Computed properties of RbLiGe2 (Imm2)

This crystal was modelled from NaLiC2 (Imm2; itself made from LiC by substitution) by replacing C by Ge, then replacing Na by Rb.

Structure relaxed by PBEsol in the program GPAW. Relaxed separately: the machine-learned potential PET-MAD-S 1.6.

Computing times, on virtual CPUs of a shared server
Method | k-points | One run
PBEsol (GPAW) | 11×11×11 | 3.9 min on 2 CPUs
PET-MAD-S 1.6 | n/a | 1.2 s on 1 CPU
One run is the wall time to compute the 4-atom cell from scratch, at fixed geometry with those k-points, plus any analysis of its bands, orbitals and charges, which differs between methods.

A machine-learned potential finds that this structure, once disturbed, distorts and gains at least 240 meV per atom.

The crystal is orthorhombic (Imm2). Its primitive cell in POSCAR format:
RbLiGe2
1.0
-2.3765 4.3972 3.744
2.3765 -4.3972 3.744
2.3765 4.3972 -3.744
Li Ge Rb
1 2 1
Direct
0.1863 0.6864 0.5
0.9282 0.0562 0.872
0.1843 0.0562 0.128
0.7012 0.2012 0.5

Property | PBEsol | PET-MAD-S 1.6
Band gap (eV) | 0.42 | n/a
Formation energy (eV/atom) | 0.175 | 0.105
Volume per atom (Å³) | 39.12 | 41.29
Harmonic-mean electron mass (m_e) | 0.589 | n/a
Highest TO phonon at Γ (cm⁻¹) | n/a | 352

In PBEsol the gap is indirect; the valence edge is mainly Ge p; the conduction edge is mainly Ge p.

At 0 K, local-orbital PBEsol in the program CP2K finds it unstable against strain. In PBEsol it is unstable against its elements.